Relaxed structures: EuCd2As2

Films of EuCd2As2 with (0001) faces were cut to different thicknesses. Each has the bulk's composition, and bare surfaces. Indices refer to the conventional cell of the ordered crystal (P-3m1). The in-plane lattice was held at the bulk's, and all atoms relaxed.

The (0001) surface of EuCd2As2 (P-3m1), 7.1 Å film, spin-polarized, relaxed in PBEsol:
5
Lattice="4.4179 0 0 -2.209 3.826 0 0 0 18.1509" pbc="T T F"
Cd 2.209 1.275 6.733
As 0 2.551 7.288
Eu 0 0 9.075
As 2.209 1.275 10.863
Cd 0 2.551 11.418

The (0001) surface of EuCd2As2 (P-3m1), 14.2 Å film, spin-polarized, relaxed in PBEsol:
10
Lattice="4.4179 0 0 -2.209 3.826 0 0 0 25.2352" pbc="T T F"
Cd 2.209 1.275 6.731
As 0 2.551 7.284
Eu 0 0 9.083
As 2.209 1.275 10.767
Cd 0 2.551 11.65
Cd 2.209 1.275 13.586
As 0 2.551 14.468
Eu 0 0 16.152
As 2.209 1.275 17.951
Cd 0 2.551 18.504

The (0001) surface of EuCd2As2 (P-3m1), 21.3 Å film, spin-polarized, relaxed in PBEsol:
15
Lattice="4.4179 0 0 -2.209 3.826 0 0 0 32.3194" pbc="T T F"
Cd 2.209 1.275 6.733
As 0 2.551 7.287
Eu 0 0 9.086
As 2.209 1.275 10.767
Cd 0 2.551 11.652
Cd 2.209 1.275 13.586
As 0 2.551 14.467
Eu 0 0 16.16
As 2.209 1.275 17.853
Cd 0 2.551 18.733
Cd 2.209 1.275 20.668
As 0 2.551 21.552
Eu 0 0 23.234
As 2.209 1.275 25.033
Cd 0 2.551 25.587
